Relaxed structures: Pd4Ni2Ge3

In Pd4Ni2Ge3, a fraction x of the Ge atoms was replaced by Sn. Every composition used one cell of 9 atoms with 3 of these sites, and the atoms and the lattice relaxed.

Pd4Ni2Ge3 (Amm2), relaxed in optB88-vdW (SIESTA):
{"group": "Amm2", "cell": {"a": 3.6, "b": 11.053, "c": 6.584}, "sites": [["Ge", "2b", 0.5, 0, 0.0144], ["Ge", "4d", 0, 0.1708, 0.4913], ["Ni", "4d", 0, 0.1283, 0.1307], ["Pd", "2a", 0, 0, 0.7421], ["Pd", "2b", 0.5, 0, 0.397], ["Pd", "4e", 0.5, 0.2038, 0.8013]]}

Pd4Ni2SnGe2 (Pm), relaxed in PBEsol (VASP):
{"group": "Pm", "cell": {"a": 6.502, "b": 3.5, "c": 6.53, "beta": 119.01}, "sites": [["Ge", "1a", 0.6764, 0, 0.3362], ["Ge", "1b", 0.9865, 0.5, 0.9859], ["Ni", "1a", 0.7531, 0, 0.0101], ["Ni", "1a", 0.9848, 0, 0.7408], ["Pd", "1a", 0.2549, 0, 0.2483], ["Pd", "1b", 0.4126, 0.5, 0.0204], ["Pd", "1b", 0.6194, 0.5, 0.5963], ["Pd", "1b", 0.9767, 0.5, 0.3844], ["Sn", "1a", 0.3355, 0, 0.6775]]}

Pd4Ni2SnGe2 (Pm), relaxed in optB88-vdW (SIESTA):
{"group": "Pm", "cell": {"a": 6.588, "b": 3.606, "c": 6.604, "beta": 118.58}, "sites": [["Ge", "1a", 0.6787, 0, 0.3373], ["Ge", "1b", 0.9836, 0.5, 0.984], ["Ni", "1a", 0.7541, 0, 0.01], ["Ni", "1a", 0.9824, 0, 0.7415], ["Pd", "1a", 0.2538, 0, 0.2458], ["Pd", "1b", 0.4166, 0.5, 0.0226], ["Pd", "1b", 0.616, 0.5, 0.5925], ["Pd", "1b", 0.9793, 0.5, 0.3877], ["Sn", "1a", 0.3355, 0, 0.6786]]}

Pd4Ni2Sn2Ge (Pm), relaxed in PBEsol (VASP):
{"group": "Pm", "cell": {"a": 6.219, "b": 3.846, "c": 6.335, "beta": 114.75}, "sites": [["Ge", "1a", 0.6804, 0, 0.334], ["Ni", "1a", 0.7471, 0, 0.0042], ["Ni", "1a", 0.9463, 0, 0.7137], ["Pd", "1a", 0.2558, 0, 0.2488], ["Pd", "1b", 0.4606, 0.5, 0.0449], ["Pd", "1b", 0.5923, 0.5, 0.5732], ["Pd", "1b", 0.9899, 0.5, 0.413], ["Sn", "1a", 0.3344, 0, 0.6897], ["Sn", "1b", 0.9932, 0.5, 0.9786]]}

Pd4Ni2Sn2Ge (Pm), relaxed in optB88-vdW (SIESTA):
{"group": "Pm", "cell": {"a": 6.277, "b": 3.997, "c": 6.334, "beta": 113.33}, "sites": [["Ge", "1a", 0.6817, 0, 0.3349], ["Ni", "1a", 0.7469, 0, 0.9984], ["Ni", "1a", 0.9398, 0, 0.7128], ["Pd", "1a", 0.2536, 0, 0.2422], ["Pd", "1b", 0.4709, 0.5, 0.0466], ["Pd", "1b", 0.585, 0.5, 0.5747], ["Pd", "1b", 0.9964, 0.5, 0.4215], ["Sn", "1a", 0.3324, 0, 0.6929], ["Sn", "1b", 0.9934, 0.5, 0.9761]]}

Pd4Ni2Sn3 (Amm2), relaxed in PBEsol (VASP):
{"group": "Amm2", "cell": {"a": 3.194, "b": 12.349, "c": 7.2}, "sites": [["Ni", "4d", 0, 0.1441, 0.1442], ["Pd", "2a", 0, 0, 0.7133], ["Pd", "2b", 0.5, 0, 0.3736], ["Pd", "4e", 0.5, 0.1893, 0.8121], ["Sn", "2b", 0.5, 0, 0.0096], ["Sn", "4d", 0, 0.1698, 0.4953]]}

Pd4Ni2Sn3 (Amm2), relaxed in optB88-vdW (SIESTA):
{"group": "Amm2", "cell": {"a": 3.302, "b": 12.494, "c": 7.314}, "sites": [["Ni", "4d", 0, 0.1426, 0.1432], ["Pd", "2a", 0, 0, 0.7164], ["Pd", "2b", 0.5, 0, 0.3775], ["Pd", "4e", 0.5, 0.1897, 0.8096], ["Sn", "2b", 0.5, 0, 0.0116], ["Sn", "4d", 0, 0.1704, 0.4944]]}
